Relaxed structures: Mo2ReSnS8

The Mo and Sn atoms of Mo2ReSnS8 were arranged in different patterns on the sites that they share. All patterns used one cell of 24 atoms with 6 of these sites, and the atoms and the lattice relaxed.

Mo2ReSnS8 (Pmm2), Pmm2 order with 57% unlike pairs, relaxed in r2SCAN+D3(BJ):
{"group": "Pmm2", "cell": {"a": 3.27, "b": 12.032, "c": 5.832}, "sites": [["Mo", "1a", 0, 0, 0.8317], ["Mo", "1d", 0.5, 0.5, 0.6714], ["Re", "1b", 0, 0.5, 0.1594], ["S", "2g", 0, 0.1309, 0.1466], ["S", "2g", 0, 0.3754, 0.8365], ["S", "2h", 0.5, 0.1291, 0.6885], ["S", "2h", 0.5, 0.3791, 0.3286], ["Sn", "1c", 0.5, 0, 0.3372]]}

Mo2ReSnS8 (Pmm2), Pmm2 order with 57% unlike pairs, relaxed in rVV10:
{"group": "Pmm2", "cell": {"a": 3.317, "b": 12.053, "c": 5.967}, "sites": [["Mo", "1b", 0, 0.5, 0.6725], ["Mo", "1c", 0.5, 0, 0.8334], ["Re", "1d", 0.5, 0.5, 0.1588], ["S", "2g", 0, 0.1308, 0.6907], ["S", "2g", 0, 0.3777, 0.3297], ["S", "2h", 0.5, 0.1329, 0.141], ["S", "2h", 0.5, 0.374, 0.837], ["Sn", "1a", 0, 0, 0.3386]]}

Mo2ReSnS8 (Pm), relaxed in rVV10:
{"group": "Pm", "cell": {"a": 6.723, "b": 12.07, "c": 6.756, "beta": 119.78}, "sites": [["Mo", "1a", 0.325, 0, 0.6621], ["Mo", "1a", 0.835, 0, 0.6626], ["Mo", "1a", 0.8356, 0, 0.1734], ["Mo", "1b", 0.1634, 0.5, 0.3249], ["Re", "1b", 0.1696, 0.5, 0.8403], ["Re", "1b", 0.6725, 0.5, 0.8401], ["S", "2c", 0.1544, 0.1304, 0.8112], ["S", "2c", 0.1555, 0.1303, 0.3433], ["S", "2c", 0.3156, 0.3693, 0.1542], ["S", "2c", 0.335, 0.3782, 0.6675], ["S", "2c", 0.6651, 0.1244, 0.8334], ["S", "2c", 0.686, 0.1306, 0.3441], ["S", "2c", 0.841, 0.3695, 0.154], ["S", "2c", 0.8465, 0.3721, 0.6907], ["Sn", "1a", 0.3317, 0, 0.1643], ["Sn", "1b", 0.669, 0.5, 0.3356]]}

Mo2ReSnS8 (Pmm2), Pmm2 order with 0% unlike pairs, relaxed in r2SCAN+D3(BJ):
{"group": "Pmm2", "cell": {"a": 3.221, "b": 12.177, "c": 5.809}, "sites": [["Mo", "1a", 0, 0, 0.3318], ["Mo", "1c", 0.5, 0, 0.8319], ["Re", "1d", 0.5, 0.5, 0.1646], ["S", "2g", 0, 0.1247, 0.6633], ["S", "2g", 0, 0.3758, 0.3146], ["S", "2h", 0.5, 0.1246, 0.1637], ["S", "2h", 0.5, 0.3683, 0.8583], ["Sn", "1b", 0, 0.5, 0.6717]]}

Mo2ReSnS8 (Pmm2), Pmm2 order with 0% unlike pairs, relaxed in rVV10:
{"group": "Pmm2", "cell": {"a": 3.273, "b": 12.182, "c": 5.931}, "sites": [["Mo", "1a", 0, 0, 0.3315], ["Mo", "1c", 0.5, 0, 0.8315], ["Re", "1d", 0.5, 0.5, 0.1639], ["S", "2g", 0, 0.1261, 0.6628], ["S", "2g", 0, 0.3739, 0.3125], ["S", "2h", 0.5, 0.126, 0.1633], ["S", "2h", 0.5, 0.3661, 0.8627], ["Sn", "1b", 0, 0.5, 0.6704]]}
